Crystal record: NaBaCdSb (P4/nmm)

This crystal was built from NaBaHgSb (F-43m) by replacing Hg by Cd, then rearranging the Sb and Cd atoms into a pattern of space group P4/nmm.

How was it computed?
Structure relaxed by PBEsol in our DFT code. Relaxed separately: the hybrid HSE06 (our DFT code), the machine-learned potential PET-OMat-S and r2SCAN (our DFT code).

Computing times, on virtual CPUs of a shared Intel Xeon server
Method | k-points | One run
PBEsol (our DFT code) | 7×7×5 | 2.1 min on 1 CPU
r2SCAN (our DFT code) | 7×7×5 | 1.7 min on 1 CPU
MS-PBEl (VASP) | 7×7×5 | not given
HSE06 (our DFT code) | 7×7×5 | 2.1 min on 8 CPUs
PET-OMat-S | n/a | under 1 s on 1 CPU
One run is the wall time to compute the 8-atom cell from scratch, at fixed geometry with those k-points, plus any analysis of its bands, orbitals and charges, which differs between methods.

HSE06 tends to make a metal's bands too wide and its moments too large, so a GGA is often nearer to measurement. The density of states is a broadened average over interpolated bands, and can be 20% or more from the value at the Fermi level itself.

What does the calculation predict?
Property | PBEsol | HSE06 | PET-OMat-S | r2SCAN
Formation energy (eV/atom) | −0.417 | −0.452 | −0.419 | −0.502
Volume per atom (Å³) | 31.33 | 33.56 | 33.91 | 33.28
Bulk modulus (GPa) | 25 | n/a | n/a | n/a
Density of states at E_F (states/eV per atom) | 0.34 | 0.34 | n/a | 0.38
Shear modulus (GPa) | 7 | n/a | n/a | n/a
Debye temperature from elasticity (K) | 123 | n/a | n/a | n/a
Highest phonon at Γ (cm⁻¹) | 142 | n/a | 126 | 134

It has no band gap in PBEsol. It has none in HSE06 either. With 9×9×6 k-points in place of 7×7×5, PBEsol gives a density of states at E_F of 0.38 states/eV per atom.

What is known of its stability?
At 0 K, PBEsol finds no imaginary vibration at the zone centre, though r2SCAN finds almost no stiffness against one strain.

Where are the atoms?
Tetragonal, P4/nmm (No. 129, origin choice 1), with a = 5.533 Å, c = 8.187 Å
Na 2c (0, 1/2, 0.231)
Sb 2a (0, 0, 0)
Cd 2b (0, 0, 1/2)
Ba 2c (1/2, 0, 0.241)